Mg2ScO2 (P-3m1)

Mg2ScO2 was modelled from Mg2ScN2 (P-3m1) by replacing N by O.

How was it computed?
The geometry is from r2SCAN+D3(BJ) (our DFT code, 500 eV cutoff) under symmetry constraints. Values from the hybrid HSE06+D3(BJ) (our DFT code) and rVV10 (our DFT code) follow a separate relaxation.

Computing times, on virtual CPUs of a shared Intel Xeon server
Method | k-points | One run
r2SCAN+D3(BJ) (our DFT code) | 13×13×5 | 77 s on 1 CPU
rVV10 (our DFT code) | 13×13×5 | 66 s on 1 CPU
r2SCAN (VASP) | 13×13×5 | not given
OFR2 (VASP) | 13×13×5 | not given
HSE06+D3(BJ) (our DFT code) | 11×11×4 | 2.2 min on 2 CPUs
RPA@r2SCAN (VASP) | n/a | not given
One run is the wall time to compute the 5-atom cell from scratch, at fixed geometry with those k-points, plus any analysis of its bands, orbitals and charges, which differs between methods. The RPA's time for a cell covers about twenty starts of its program, on the primitive cell and several k-meshes, which count as one run.

HSE06+D3(BJ) (our DFT code): In tests on layered crystals, this functional made a layer's own lattice about 1% too small, and put the layers about 3% too close. HSE06+D3(BJ) tends to make a metal's bands too wide and its moments too large, so a GGA is often nearer to measurement. The density of states is a broadened average over interpolated bands, and can be 20% or more from the value at the Fermi level itself.

Where are the atoms?
data_Mg2ScO2
_symmetry_space_group_name_H-M 'P-3m1'
_symmetry_Int_Tables_number 164
_cell_length_a 3.041
_cell_length_b 3.041
_cell_length_c 7.668
_cell_angle_alpha 90
_cell_angle_beta 90
_cell_angle_gamma 120
loop_
_atom_site_label
_atom_site_fract_x
_atom_site_fract_y
_atom_site_fract_z
O1 0.6667 0.3333 0.1768
Mg1 0.3333 0.6667 0.3406
Sc1 0 0 0

What is known of its stability?
At 0 K, rVV10 finds no imaginary vibration at the zone centre. The RPA's numerical error is about 5 meV per atom in a crystal with a clear gap and 15 in one without, or at times three times that, so it doesn't resolve smaller differences. In RPA@r2SCAN (VASP), at the r2SCAN+D3(BJ) geometry, this crystal's formation energy from the elements is −2.201 eV/atom.

What does the calculation predict?
Formation energy (eV/atom): r2SCAN+D3(BJ) gives −2.262, HSE06+D3(BJ) gives −2.180, rVV10 gives −2.192
Volume per atom (Å³): r2SCAN+D3(BJ) gives 12.28, HSE06+D3(BJ) gives 11.89, rVV10 gives 12.88
Bulk modulus (GPa): r2SCAN+D3(BJ) gives 107, rVV10 gives 88
Density of states at E_F (states/eV per atom): r2SCAN+D3(BJ) gives 0.32, HSE06+D3(BJ) gives 0.25, rVV10 gives 0.37
Shear modulus (GPa): r2SCAN+D3(BJ) gives 62, rVV10 gives 51

It has no band gap in r2SCAN+D3(BJ), and the states at the Fermi level are mainly Sc d. It has none in HSE06+D3(BJ) either.